Relaxed structures: Rh2In2Sn

In Rh2In2Sn, every Rh atom was replaced by Cu, Pd or Pt. Each began in the structure of Rh2In2Sn, and the atoms and the lattice relaxed within its symmetry.

Rh2In2Sn (P-3m1), relaxed in GAM (VASP):
{"group": "P-3m1", "cell": {"a": 4.537, "c": 5.653}, "sites": [["In", "2d", "1/3", "2/3", 0.6436], ["Rh", "2d", "1/3", "2/3", 0.1412], ["Sn", "1a", 0, 0, 0]]}

Cu2In2Sn (P-3m1), unstable to distortion according to a learned potential, relaxed in PBEsol (our DFT code):
{"group": "P-3m1", "cell": {"a": 4.413, "c": 5.84}, "sites": [["Cu", "2d", "1/3", "2/3", 0.175], ["In", "2d", "1/3", "2/3", 0.65], ["Sn", "1a", 0, 0, 0]]}

Cu2In2Sn (P-3m1), unstable to distortion according to a learned potential, relaxed in GAM (VASP) (doubtful: it relaxed to a cell whose proportions differ from the given one's by over 8%):
{"group": "P-3m1", "cell": {"a": 4.657, "c": 5.748}, "sites": [["Cu", "2d", "1/3", "2/3", 0.1478], ["In", "2d", "1/3", "2/3", 0.6494], ["Sn", "1a", 0, 0, 0]]}

Pd2In2Sn (P-3m1), relaxed in PBEsol (our DFT code):
{"group": "P-3m1", "cell": {"a": 4.556, "c": 5.539}, "sites": [["In", "2d", "1/3", "2/3", 0.642], ["Pd", "2d", "1/3", "2/3", 0.1507], ["Sn", "1a", 0, 0, 0]]}

Pd2In2Sn (P-3m1), relaxed in GAM (VASP):
{"group": "P-3m1", "cell": {"a": 4.695, "c": 5.71}, "sites": [["In", "2d", "1/3", "2/3", 0.6459], ["Pd", "2d", "1/3", "2/3", 0.148], ["Sn", "1a", 0, 0, 0]]}

Pt2In2Sn (P-3m1), relaxed in PBEsol (our DFT code):
{"group": "P-3m1", "cell": {"a": 4.558, "c": 5.608}, "sites": [["In", "2d", "1/3", "2/3", 0.6497], ["Pt", "2d", "1/3", "2/3", 0.1678], ["Sn", "1a", 0, 0, 0]]}

Pt2In2Sn (P-3m1), relaxed in GAM (VASP):
{"group": "P-3m1", "cell": {"a": 4.68, "c": 5.693}, "sites": [["In", "2d", "1/3", "2/3", 0.6507], ["Pt", "2d", "1/3", "2/3", 0.1611], ["Sn", "1a", 0, 0, 0]]}

Cu2In2Sn (P-3m1), held on the lattice of Rh2In2Sn, relaxed in r2SCAN (our DFT code):
{"group": "P-3m1", "cell": {"a": 4.456, "c": 5.559}, "sites": [["Cu", "2d", "1/3", "2/3", 0.1657], ["In", "2d", "1/3", "2/3", 0.6494], ["Sn", "1a", 0, 0, 0]]}

Cu2In2Sn (P-3m1), held on the lattice of Rh2In2Sn, relaxed in PBEsol (our DFT code):
{"group": "P-3m1", "cell": {"a": 4.436, "c": 5.527}, "sites": [["Cu", "2d", "1/3", "2/3", 0.1632], ["In", "2d", "1/3", "2/3", 0.6485], ["Sn", "1a", 0, 0, 0]]}

Cu2In2Sn (P-3m1), held on the lattice of Rh2In2Sn, relaxed in GAM (VASP):
{"group": "P-3m1", "cell": {"a": 4.537, "c": 5.653}, "sites": [["Cu", "2d", "1/3", "2/3", 0.1473], ["In", "2d", "1/3", "2/3", 0.647], ["Sn", "1a", 0, 0, 0]]}
